Monoclinic HfTiNbVO8 from first principles

This crystal was derived from HfTiV2O8 (Cm; itself made from TiO2 by substitution) by replacing 50% of the V by Nb in an ordered pattern.

How was it computed?
Structure relaxed by PBEsol in a DFT program. Relaxed separately: the machine-learned potential SevenNet-l3i5 and r2SCAN.

Computing times, on virtual CPUs of a shared Intel Xeon (Granite Rapids) server
Method | k-points | One run
PBEsol | 9×9×5 | 1.9 min on 8 CPUs
r2SCAN | 9×9×5 | 85 s on 12 CPUs
HSE06 | 5×5×3 | 11 min on 6 CPUs
SevenNet-l3i5 | n/a | under 1 s on 1 CPU
One run is the wall time to compute the 12-atom cell from scratch, at fixed geometry with those k-points, plus any analysis of its bands, orbitals and charges, which differs between methods.

Bulk HfTiNbVO8 was computed with parallel spins. At its relaxed geometry under PBEsol, the lower of two antiparallel starts ends within 15 meV per magnetic atom, so the true order is left open.

Where are the atoms?
data_HfTiNbVO8
_symmetry_space_group_name_H-M 'Cm'
_symmetry_Int_Tables_number 8
_cell_length_a 10.572
_cell_length_b 3.879
_cell_length_c 7.737
_cell_angle_alpha 90
_cell_angle_beta 111.59
_cell_angle_gamma 90
loop_
_atom_site_label
_atom_site_fract_x
_atom_site_fract_y
_atom_site_fract_z
O1 0.448 0 0.9737
O2 0.2142 0 0.1045
O3 0.0459 0 0.7675
O4 0.7946 0 0.3977
O5 0.458 0 0.48
O6 0.2068 0 0.6039
O7 0.0485 0 0.2814
O8 0.784 0 0.8904
Ti1 0.2498 0 0.8765
Nb1 0.9985 0 0.4982
V1 0.2512 0 0.3748
Hf1 0.0004 0 0.0013

What does the calculation predict?
Method | Band gap (eV) | Formation energy (eV/atom) | Spin moment per atom (μB) | Volume per atom (Å³)
PBEsol | 0.00 | −2.902 | 0.16 | 12.29
SevenNet-l3i5 | n/a | n/a | n/a | 12.98
r2SCAN | 0.60 | −3.143 | 0.17 | 12.49

It has no band gap in PBEsol, and the states at the Fermi level are mainly V d.

What is known of its stability?
At 0 K, SevenNet-l3i5 finds it unstable, with imaginary vibration at the zone centre (down to 122i cm⁻¹). Its PBEsol energy of mixing from HfTiV2O8 and HfTiNb2O8 in the Cm structure is −23 meV/atom.